Relaxed structures: HfGeO4

One point defect at a time was put into HfGeO4: O vacancy; Hf vacancy; Ge-on-Hf antisite. The perfect cell has 24 atoms. Its lattice was held, and the atoms relaxed.

A neutral O vacancy in HfGeO4 (I41/a), 24-atom cell, relaxed in PBEsol (VASP):
23
Lattice="-2.4214 2.4214 -5.2183 2.4214 -2.4214 -5.2183 -4.8428 -4.8428 0" pbc="T T T"
O -3.542 -3.27 -8.695
O -1.306 -1.582 -8.687
Hf -2.293 0.091 -7.841
Ge -4.679 -2.186 -7.629
O -0.818 -3.807 -6.996
O -5.644 -3.707 -6.977
O 0.84 -1.15 -6.951
O -3.232 -3.753 -6.076
O -1.636 -1.142 -6.126
Hf -4.832 -4.827 -5.218
Ge -2.434 -2.433 -5.194
Hf -0.1 -4.823 -5.146
O -6 -3.291 -4.365
O -3.773 -1.565 -4.433
O 1.084 -1.615 -4.393
O -1.115 -3.235 -4.313
O -3.723 -3.988 -3.479
O -1.123 -0.852 -3.491
Hf -4.879 -2.438 -2.656
Ge -2.43 -0.025 -2.607
O -4.008 -3.554 -0.863
O -0.869 -1.388 -0.886
Ge -0.028 -0.037 -0.038

A neutral Hf vacancy in HfGeO4 (I41/a), 24-atom cell, relaxed in PBEsol (VASP):
23
Lattice="-2.4214 2.4214 -5.2183 2.4214 -2.4214 -5.2183 -4.8428 -4.8428 0" pbc="T T T"
Hf -2.421 -2.421 -10.412
O -3.434 -3.231 -8.624
O -1.409 -1.611 -8.624
O -5.87 -3.588 -6.91
O 1.027 -1.255 -6.91
O -1.121 -3.661 -6.801
O -3.722 -1.181 -6.801
O -2.491 -3.677 -6.198
O -2.352 -1.166 -6.198
Ge -2.421 -2.421 -4.754
O -0.84 -3.129 -4.422
O -4.003 -1.713 -4.422
O -6.197 -3.347 -4.192
O 1.355 -1.496 -4.192
O -3.236 -3.654 -3.446
O -1.606 -1.189 -3.446
Ge -2.624 -5.228 -2.997
Ge -2.219 0.385 -2.997
Hf -4.843 -2.509 -2.66
Hf 0.001 -2.334 -2.66
O -3.878 -3.574 -0.884
O -0.965 -1.269 -0.884
Ge 0 0 -0.148

A neutral Ge-on-Hf antisite in HfGeO4 (I41/a), 24-atom cell, relaxed in PBEsol (VASP):
24
Lattice="-2.4214 2.4214 -5.2183 2.4214 -2.4214 -5.2183 -4.8428 -4.8428 0" pbc="T T T"
Hf -2.421 -2.421 -10.428
Ge 0 0 -10.372
O -3.551 -3.348 -8.714
O -1.292 -1.495 -8.714
Ge -4.793 -2.43 -7.815
Ge -0.049 -2.413 -7.815
O -5.663 -3.773 -7.007
O 0.82 -1.07 -7.007
O -0.926 -3.68 -6.906
O -3.917 -1.162 -6.906
O -3.322 -3.77 -6.035
O -1.521 -1.073 -6.035
Ge 0 0 -5.479
Ge -2.421 -2.421 -5.172
O -5.852 -3.378 -4.44
O 1.01 -1.464 -4.44
O -1.126 -3.299 -4.323
O -3.717 -1.544 -4.323
O -3.627 -3.943 -3.409
O -1.216 -0.9 -3.409
Hf -4.798 -2.49 -2.618
Hf -0.045 -2.353 -2.618
O -3.987 -3.561 -0.846
O -0.855 -1.282 -0.846
